Relaxed structures: PbCdSSe

In PbCdSSe, every Cd atom was replaced by Mg, Zn, Sn or Hg. Each began in the structure of PbCdSSe, and the atoms and the lattice relaxed within its symmetry.

PbMgSSe (R3m), unstable to distortion according to a learned potential, relaxed in PBEsol (VASP):
{"group": "R3m", "cell": {"a": 4.095, "c": 24.145}, "sites": [["Mg", "3a", 0, 0, 0.0026], ["Pb", "3a", 0, 0, 0.494], ["S", "3a", 0, 0, 0.3617], ["Se", "3a", 0, 0, 0.8916]]}

PbZnSSe (R3m), unstable to distortion according to a learned potential, relaxed in PBEsol (VASP):
{"group": "R3m", "cell": {"a": 3.912, "c": 24.496}, "sites": [["Pb", "3a", 0, 0, 0.4954], ["S", "3a", 0, 0, 0.357], ["Se", "3a", 0, 0, 0.8955], ["Zn", "3a", 0, 0, 0.0022]]}

PbSnSSe (R3m), unstable to distortion according to a learned potential, relaxed in PBEsol (VASP):
{"group": "R3m", "cell": {"a": 3.886, "c": 30.73}, "sites": [["Pb", "3a", 0, 0, 0.4945], ["S", "3a", 0, 0, 0.3767], ["Se", "3a", 0, 0, 0.8811], ["Sn", "3a", 0, 0, 0.9977]]}

PbZnSSe (R3m), held on the lattice of PbCdSSe, relaxed in PBEsol (VASP):
{"group": "R3m", "cell": {"a": 4.187, "c": 24.232}, "sites": [["Pb", "3a", 0, 0, 0.5016], ["S", "3a", 0, 0, 0.645], ["Se", "3a", 0, 0, 0.1058], ["Zn", "3a", 0, 0, 0.9976]]}
